Tetragonal Fe2MoO6 from first principles

The starting structure is that of Cr2WO6 (P42/mnm), with Cr replaced by Fe, and W replaced by Mo.

Method
VASP relaxed the atoms and the lattice in PBE+U, with PBE PAW potentials (O, Fe_pv, Mo_pv), a 520 eV cutoff, Gaussian smearing of 0.05 eV, U = 5.3 eV on Fe d, U = 4.38 eV on Mo d and 5×5×3 k-points along the computed cell's own vectors. r2SCAN was run once at that geometry, with no U, from the same starting spins. The spins are collinear and spin–orbit coupling is left out, so no moment has an orbital part. An atom's moment is the part within a sphere round it, so the atoms' moments needn't add up to the cell's. In a test, such moments on V to Ni lay typically 0.2 to 0.4 μB from measured ordered moments. In a test, a search of spin orders like the one below ended with antiparallel spins for three in four known antiferromagnets, and with parallel ones for seven in eight ferromagnets.

Computing times, on virtual CPUs of a shared Intel Xeon server
Method | k-points | Work | Runs | Total CPU time
PBE+U (VASP) | 5×5×3 | 1 cell of 18 atoms, relaxed | 6 | 37 min
r2SCAN (VASP) | 5×5×3 | 1 cell of 18 atoms, fixed geometry | 1 | 14 min
A total includes any relaxation, mostly from another method's geometry, and further runs for band edges, spin states, other properties or references, whose cells and meshes can differ.

The PBE+U formation energy is against the pure elements, each relaxed by the same method but with no U on Fe or Mo. It includes the fitted corrections of Wang et al. (2021) that the Materials Project uses: −0.687 eV for each O, −2.256 eV for each Fe and −3.202 eV for each Mo. In a test on known compounds, such values lay typically 0.05 eV per atom from measured enthalpies, and over 0.18 in one case of ten. It doesn't show whether the crystal is stable against other compounds.

Structure
The crystal is tetragonal (P42/mnm). Its 18-atom cell in POSCAR format:
Fe2MoO6
1.0
4.6776 0 0
0 4.6776 0
0 0 9.0369
O Fe Mo
12 4 2
Direct
0.2949 0.2949 0.5
0.2051 0.7949 0
0.7949 0.2051 0
0.7051 0.7051 0.5
0.306 0.306 0.8416
0.194 0.806 0.6584
0.194 0.806 0.3416
0.306 0.306 0.1584
0.806 0.194 0.6584
0.694 0.694 0.8416
0.694 0.694 0.1584
0.806 0.194 0.3416
0.5 0.5 0.3351
0 0 0.1649
0 0 0.8351
0.5 0.5 0.6649
0 0 0.5
0.5 0.5 0

Spin moments in μB, in the same order of atoms:
PBE+U: 0.00 0.00 0.00 0.00 −0.03 0.03 −0.03 0.03 0.03 −0.03 0.03 −0.03 4.28 −4.28 4.28 −4.28 0.00 0.00
r2SCAN: 0.00 0.00 0.00 0.00 −0.03 0.03 −0.03 0.03 0.03 −0.03 0.03 −0.03 4.05 −4.05 4.05 −4.05 0.00 0.00

Results
Property | Method and value
Net spin moment of the 18-atom cell | PBE+U gives 0.00 μB, r2SCAN gives 0.00 μB
Formation energy | PBE+U gives −1.823 eV/atom
Volume | PBE+U gives 10.98 Å³ per atom

In PBE+U the state given has antiparallel spins that cancel, and a gap at the computed k-points. Its spins started with sizes of 5 μB on Fe. The crystal was first relaxed from a start with parallel spins, and two other patterns of signs were then tried at that geometry. The lower lay 84 meV per atom of Fe below the first state, so it was relaxed in its turn and is the one given. The first had parallel spins, with a net moment of 20.00 μB for this cell. An order that wasn't tried may lie lower. The relaxation kept the symmetry of the atoms and their starting spins. Any distortions of under 0.02 Å were then averaged out.